Relaxed structures: Hf3Te2

In Hf3Te2, one Hf atom in 15 (10-fold site) was replaced by Co, Re or Ir. All runs used one cell of 25 atoms, in which the atoms and the lattice relaxed.

Hf3Te2 (I4/mmm), relaxed in optB88-vdW (CP2K):
{"group": "I4/mmm", "cell": {"a": 3.721, "c": 18.536}, "sites": [["Hf", "2a", 0, 0, 0], ["Hf", "4e", 0, 0, 0.4092], ["Te", "4e", 0, 0, 0.1658]]}

Co substituting for Hf (10-fold site) in Hf3Te2 (I4/mmm), 1 in 15, spin-polarized, relaxed in r2SCAN+rVV10 (our DFT code):
{"group": "I4/m", "cell": {"a": 8.212, "c": 18.141}, "sites": [["Co", "2a", 0, 0, 0], ["Hf", "4e", 0, 0, 0.4024], ["Hf", "8h", 0.0853, 0.2902, 0.5], ["Hf", "16i", 0.0983, 0.2924, 0.0879], ["Te", "4e", 0, 0, 0.1649], ["Te", "16i", 0.0997, 0.3036, 0.3349]]}

Co substituting for Hf (10-fold site) in Hf3Te2 (I4/mmm), 1 in 15, spin-polarized, relaxed in rVV10 (our DFT code):
{"group": "I4/m", "cell": {"a": 8.287, "c": 18.413}, "sites": [["Co", "2a", 0, 0, 0], ["Hf", "4e", 0, 0, 0.4038], ["Hf", "8h", 0.0852, 0.291, 0.5], ["Hf", "16i", 0.0979, 0.2909, 0.0867], ["Te", "4e", 0, 0, 0.1667], ["Te", "16i", 0.0989, 0.3036, 0.3344]]}

Re substituting for Hf (10-fold site) in Hf3Te2 (I4/mmm), 1 in 15, relaxed in r2SCAN+rVV10 (our DFT code):
{"group": "I4/m", "cell": {"a": 8.195, "c": 18.136}, "sites": [["Hf", "4e", 0, 0, 0.4039], ["Hf", "8h", 0.0869, 0.2923, 0.5], ["Hf", "16i", 0.0978, 0.2916, 0.0881], ["Re", "2a", 0, 0, 0], ["Te", "4e", 0, 0, 0.1643], ["Te", "16i", 0.0989, 0.3028, 0.3347]]}

Re substituting for Hf (10-fold site) in Hf3Te2 (I4/mmm), 1 in 15, relaxed in rVV10 (our DFT code):
{"group": "I4/m", "cell": {"a": 8.277, "c": 18.41}, "sites": [["Hf", "4e", 0, 0, 0.4049], ["Hf", "8h", 0.0874, 0.2927, 0.5], ["Hf", "16i", 0.0976, 0.2908, 0.0871], ["Re", "2a", 0, 0, 0], ["Te", "4e", 0, 0, 0.1662], ["Te", "16i", 0.0985, 0.3028, 0.3341]]}

Ir substituting for Hf (10-fold site) in Hf3Te2 (I4/mmm), 1 in 15, relaxed in r2SCAN+rVV10 (our DFT code):
{"group": "I4/m", "cell": {"a": 8.112, "c": 18.522}, "sites": [["Hf", "4e", 0, 0, 0.4063], ["Hf", "8h", 0.0839, 0.2998, 0.5], ["Hf", "16i", 0.0977, 0.2829, 0.0889], ["Ir", "2a", 0, 0, 0], ["Te", "4e", 0, 0, 0.18], ["Te", "16i", 0.0951, 0.3046, 0.3372]]}

Ir substituting for Hf (10-fold site) in Hf3Te2 (I4/mmm), 1 in 15, relaxed in rVV10 (our DFT code):
{"group": "I4/m", "cell": {"a": 8.196, "c": 18.845}, "sites": [["Hf", "4e", 0, 0, 0.4077], ["Hf", "8h", 0.0841, 0.2997, 0.5], ["Hf", "16i", 0.0977, 0.2826, 0.0876], ["Ir", "2a", 0, 0, 0], ["Te", "4e", 0, 0, 0.1806], ["Te", "16i", 0.0949, 0.3044, 0.3369]]}

Ir substituting for Hf (10-fold site) in Hf3Te2 (I4/mmm), 1 in 15, relaxed in optB88-vdW (CP2K):
{"group": "I4/m", "cell": {"a": 8.178, "c": 18.925}, "sites": [["Hf", "4e", 0, 0, 0.409], ["Hf", "8h", 0.0834, 0.2994, 0.5], ["Hf", "16i", 0.0973, 0.2823, 0.0868], ["Ir", "2a", 0, 0, 0], ["Te", "4e", 0, 0, 0.1804], ["Te", "16i", 0.0953, 0.3043, 0.3377]]}
